Computed properties of BiGaPAs (P3m1)

BiGaPAs was derived from InGaPAs (P3m1; itself made from GaAs by substitution) by replacing In by Bi.

Method
Structure relaxed by PBEsol in the program VASP. Relaxed separately: the machine-learned potential PET-OMat-S and PBE (Quantum ESPRESSO).

Computing times, on virtual CPUs of a shared server
Method | k-points | One run
PBEsol (VASP) | 10×10×5 | not given
PBE (Quantum ESPRESSO) | 10×10×5 | 3.6 min on 4 CPUs
r2SCAN+D3(BJ) (GPAW) | 10×10×5 | not given
PET-OMat-S | n/a | under 1 s on 1 CPU
One run is the wall time to compute the 4-atom cell from scratch, at fixed geometry with those k-points, plus any analysis of its bands, orbitals and charges, which differs between methods.

The cell's proportions changed by 25% as it relaxed. A machine-learned potential finds that this structure, once disturbed, distorts and gains at least 40 meV per atom. The formation energy's elemental references include orthorhombic P.

Structure
The crystal is trigonal (P3m1). Its primitive cell in extended XYZ format, in Å:
4
Lattice="3.9155 0 0 -1.9577 3.3909 0 0 0 8.1243" pbc="T T T"
P 1.958 1.13 7.484
Ga 0 2.261 8.113
As 0 2.261 2.582
Bi 1.958 1.13 4.146

Ga has 1 As at 2.59 and 3 P at 2.35 Å; Bi has 3 As at 2.75 Å.

Properties
Property | PBEsol | PET-OMat-S | PBE
Formation energy (eV/atom) | 0.020 | −0.003 | n/a
Volume per atom (Å³) | 26.97 | 28.58 | 28.60
Highest TO phonon at Γ (cm⁻¹) | 351 | 328 | n/a

It has no band gap in PBEsol.

Stability
At 0 K, PBEsol finds no imaginary vibration at the zone centre, though PET-OMat-S finds it unstable against strain.